Relaxed structures: In4GaP5

One point defect at a time was put into In4GaP5: In vacancy; P-on-In antisite; H interstitial. The perfect cell has 30 atoms. Its lattice was held, and the atoms relaxed.

A neutral In vacancy in In4GaP5 (I-4), 30-atom cell, spin-polarized, relaxed in r2SCAN:
29
Lattice="0 9.1873 0 9.1873 0 0 4.5936 -4.5936 -8.7255" pbc="T T T"
P 5.472 1.782 -8.653
P 12.906 -1.726 -8.641
P 9.045 -0.218 -8.546
In 11.884 -3.665 -7.306
Ga 4.61 0.024 -7.285
In 10.064 1.773 -7.334
In 6.489 3.705 -7.27
P 6.364 -0.81 -5.929
P 12.03 0.869 -5.921
P 4.585 4.609 -5.835
P 10.087 -2.866 -5.68
P 8.35 2.857 -5.739
In 11.07 -0.92 -4.361
In 7.343 0.958 -4.376
In 3.665 2.729 -4.379
In 5.566 6.478 -4.411
Ga 9.159 4.594 -4.348
P 1.769 3.775 -3.011
P 7.406 5.439 -2.974
P 9.209 0.025 -2.901
P 5.466 1.767 -2.829
P 3.755 7.417 -2.824
Ga 4.616 0.005 -1.484
In 0.935 1.93 -1.453
In 8.265 7.323 -1.473
In 6.359 3.692 -1.367
In 2.796 5.488 -1.387
P 2.857 0.862 -0.149
P 6.331 8.291 -0.105

A neutral In vacancy in In4GaP5 (I-4), 30-atom cell, spin-polarized, relaxed in PBEsol (doubtful):
29
Lattice="0 9.147 0 9.147 0 0 4.5735 -4.5735 -8.6864" pbc="T T T"
P 7.548 -3.496 -8.658
P 12.856 -1.738 -8.582
P 5.463 1.79 -8.598
P 8.968 -0.281 -8.486
In 10.014 1.742 -7.285
In 6.49 3.762 -7.274
In 11.758 -3.63 -7.204
Ga 4.653 -0.003 -7.212
P 6.524 -0.897 -6.035
P 11.985 0.83 -5.883
P 9.789 -2.772 -5.827
P 4.561 4.603 -5.806
P 8.297 2.832 -5.705
In 10.966 -1.01 -4.4
In 7.288 0.886 -4.388
In 3.646 2.713 -4.353
Ga 9.152 4.618 -4.371
In 5.564 6.508 -4.426
P 1.748 3.743 -2.984
P 7.368 5.412 -2.967
P 9.181 0.023 -2.885
P 5.446 1.735 -2.816
P 3.725 7.394 -2.821
In 8.226 7.288 -1.459
Ga 4.528 0.024 -1.428
In 0.993 1.876 -1.387
In 6.339 3.659 -1.362
In 2.791 5.464 -1.391
P 6.287 8.246 -0.091

A neutral P-on-In antisite in In4GaP5 (I-4), 30-atom cell, relaxed in r2SCAN:
30
Lattice="0 9.1873 0 9.1873 0 0 4.5936 -4.5936 -8.7255" pbc="T T T"
P 12.927 -1.746 -8.624
P 9.107 -0.169 -8.632
P 5.464 1.791 -8.624
In 11.904 -3.686 -7.281
P 8.241 -1.89 -7.284
Ga 4.591 0.031 -7.266
In 6.495 3.731 -7.278
In 10.076 1.806 -7.249
P 6.359 -0.824 -5.956
P 12.02 0.853 -5.899
P 10.041 -2.823 -5.774
P 4.605 4.608 -5.825
P 8.32 2.857 -5.726
In 11.066 -0.954 -4.352
In 7.322 0.933 -4.371
In 3.673 2.728 -4.38
Ga 9.181 4.622 -4.385
In 5.538 6.5 -4.394
P 1.752 3.75 -3.028
P 7.419 5.45 -2.997
P 9.198 0.007 -2.902
P 5.455 1.743 -2.824
P 3.746 7.411 -2.789
Ga 4.612 -0.003 -1.456
In 0.943 1.903 -1.461
In 8.258 7.314 -1.463
In 6.451 3.636 -1.432
In 2.709 5.491 -1.425
P 2.912 0.967 -0.083
P 6.326 8.272 -0.082

A neutral P-on-In antisite in In4GaP5 (I-4), 30-atom cell, relaxed in PBEsol:
30
Lattice="0 9.147 0 9.147 0 0 4.5735 -4.5735 -8.6864" pbc="T T T"
P 12.869 -1.741 -8.585
P 9.068 -0.161 -8.593
P 5.446 1.785 -8.588
In 11.835 -3.664 -7.249
P 8.205 -1.877 -7.244
Ga 4.585 0.024 -7.238
In 10.036 1.796 -7.218
In 6.462 3.717 -7.245
P 6.364 -0.84 -5.938
P 11.977 0.845 -5.875
P 9.965 -2.796 -5.757
P 4.573 4.591 -5.801
P 8.282 2.841 -5.703
In 3.657 2.715 -4.361
Ga 9.134 4.601 -4.363
In 5.516 6.466 -4.374
In 11.016 -0.947 -4.336
In 7.296 0.925 -4.349
P 1.746 3.735 -3.016
P 7.382 5.425 -2.977
P 9.162 0.007 -2.883
P 5.433 1.735 -2.815
P 3.729 7.379 -2.785
In 0.941 1.897 -1.45
In 8.222 7.282 -1.453
Ga 4.587 -0.003 -1.448
In 6.419 3.62 -1.423
In 2.703 5.469 -1.422
P 2.898 0.969 -0.07
P 6.297 8.236 -0.081

A neutral H interstitial in In4GaP5 (I-4), 30-atom cell, relaxed in r2SCAN:
31
Lattice="0 9.1873 0 9.1873 0 0 4.5936 -4.5936 -8.7255" pbc="T T T"
P 12.892 -1.732 -8.646
P 5.779 1.591 -8.366
In 11.856 -3.653 -7.329
In 8.215 -1.861 -7.315
In 10.096 1.884 -7.322
Ga 4.587 -0.074 -7.201
In 6.501 3.758 -7.226
P 6.335 -0.903 -5.879
P 12.009 0.881 -5.948
P 4.523 4.587 -5.877
P 10.012 -2.822 -5.776
P 8.351 2.892 -5.748
In 11.012 -0.911 -4.425
In 7.257 0.995 -4.439
In 3.626 2.733 -4.393
Ga 9.185 4.632 -4.395
In 5.443 6.435 -4.396
P 7.371 5.416 -3.081
P 9.148 0.092 -3.019
P 1.724 3.763 -3.028
P 5.417 1.774 -2.85
P 3.673 7.465 -2.859
In 7.949 7.482 -1.745
Ga 4.497 0.046 -1.504
In 0.863 1.916 -1.495
In 6.452 3.665 -1.47
In 2.771 5.508 -1.509
H 9.258 6.788 -0.422
P 2.76 0.903 -0.147
P 6.218 8.38 -0.142
P 4.6 4.589 -0.024

A neutral H interstitial in In4GaP5 (I-4), 30-atom cell, relaxed in PBEsol:
31
Lattice="0 9.147 0 9.147 0 0 4.5735 -4.5735 -8.6864" pbc="T T T"
P 12.834 -1.728 -8.605
P 5.734 1.597 -8.342
In 11.812 -3.639 -7.29
In 8.181 -1.853 -7.283
In 10.051 1.867 -7.285
Ga 4.561 -0.074 -7.168
In 6.473 3.745 -7.193
P 6.314 -0.895 -5.855
P 11.956 0.879 -5.916
P 9.972 -2.81 -5.753
P 4.509 4.566 -5.84
P 8.315 2.873 -5.725
In 10.973 -0.912 -4.408
In 7.228 0.99 -4.418
In 3.618 2.717 -4.366
Ga 9.153 4.608 -4.38
In 5.424 6.411 -4.375
P 7.342 5.379 -3.067
P 9.121 0.092 -3.006
P 1.722 3.74 -3.014
P 5.402 1.764 -2.833
P 3.664 7.432 -2.847
In 7.878 7.464 -1.78
Ga 4.484 0.044 -1.494
In 0.862 1.91 -1.481
In 6.418 3.648 -1.455
In 2.749 5.49 -1.51
H 9.184 6.775 -0.418
P 2.753 0.898 -0.144
P 6.201 8.335 -0.128
P 4.568 4.572 -0.025
